Crystal record: MgFeSiO4 (Pnma)

The starting structure is Materials Project mp-1192819.

VASP relaxed the atoms and the lattice in PBE+U, with PBE PAW potentials (O, Mg, Si, Fe_pv), a 520 eV cutoff, Gaussian smearing of 0.05 eV, U = 5.3 eV on Fe d and 2×4×5 k-points along the computed cell's own vectors. r2SCAN was run once at that geometry, with no U, from the same starting spins. The spins are collinear and spin–orbit coupling is left out, so no moment has an orbital part. An atom's moment is the part within a sphere round it, so the atoms' moments needn't add up to the cell's. In a test, such moments on V to Ni lay typically 0.2 to 0.4 μB from measured ordered moments. In a test, a search of spin orders like the one below ended with antiparallel spins for three in four known antiferromagnets, and with parallel ones for seven in eight ferromagnets.

Computing times, on virtual CPUs of a shared server
Method | k-points | Work | Runs | Total CPU time
PBE+U (VASP) | 2×4×5 | 1 cell of 28 atoms, relaxed | 6 | 3.4 h
r2SCAN (VASP) | 2×4×5 | 1 cell of 28 atoms, fixed geometry | 1 | 59 min
A total includes any relaxation, mostly from another method's geometry, and further runs for band edges, spin states, other properties or references, whose cells and meshes can differ.

The PBE+U formation energy is against the pure elements, each relaxed by the same method but with no U on Fe. It includes the fitted corrections of Wang et al. (2021) that the Materials Project uses: −0.687 eV for each O and −2.256 eV for each Fe. In a test on known compounds, such values lay typically 0.05 eV per atom from measured enthalpies, and over 0.18 in one case of ten. It doesn't show whether the crystal is stable against other compounds.

The crystal is orthorhombic (Pnma). Its 28-atom cell in extended XYZ format, in Å:
28
Lattice="10.5046 0 0 0 6.1368 0 0 0 4.8075" pbc="T T T"
O 6.163 1.534 3.539
O 0.91 1.534 3.673
O 4.342 4.603 1.269
O 9.594 4.603 1.135
O 9.977 1.534 1.301
O 4.725 1.534 1.103
O 0.528 4.603 3.506
O 5.78 4.603 3.705
O 6.942 0.212 1.061
O 1.69 2.857 1.343
O 3.562 3.28 3.747
O 8.814 5.925 3.465
O 3.562 5.925 3.747
O 8.814 3.28 3.465
O 6.942 2.857 1.061
O 1.69 0.212 1.343
Mg 5.252 0 2.404
Mg 0 3.068 0
Mg 5.252 3.068 2.404
Mg 0 0 0
Si 6.225 1.534 0.361
Si 0.973 1.534 2.043
Si 4.28 4.603 4.447
Si 9.532 4.603 2.765
Fe 2.327 4.603 2.336
Fe 7.58 4.603 0.068
Fe 8.177 1.534 2.472
Fe 2.925 1.534 4.74

Spin moments in μB, in the same order of atoms:
PBE+U: 0.02 −0.02 0.02 −0.02 0.02 −0.02 0.02 −0.02 0.00 0.00 0.00 0.00 0.00 0.00 0.00 0.00 0.00 0.00 0.00 0.00 0.00 0.00 0.00 0.00 3.76 −3.76 3.76 −3.76
r2SCAN: 0.02 −0.02 0.02 −0.02 0.03 −0.03 0.03 −0.03 −0.01 0.01 −0.01 0.01 −0.01 0.01 −0.01 0.01 0.00 0.00 0.00 0.00 0.00 0.00 0.00 0.00 3.65 −3.65 3.65 −3.65

Property | Method and value
Net spin moment of the 28-atom cell | PBE+U gives 0.00 μB, r2SCAN gives 0.00 μB
Formation energy | PBE+U gives −2.770 eV/atom
Volume | PBE+U gives 11.07 Å³ per atom

In PBE+U the state given has antiparallel spins that cancel, and a gap at the computed k-points. Its spins started with sizes of 5 μB on Fe. The crystal was first relaxed from a start with parallel spins, and two other patterns of signs were then tried at that geometry. The lower lay 9 meV per atom of Fe below the first state, so it was relaxed in its turn and is the one given. The first had parallel spins, with a net moment of 16.00 μB for this cell. So small a difference leaves the true order open. The relaxation kept the symmetry of the atoms and their starting spins. Any distortions of under 0.02 Å were then averaged out.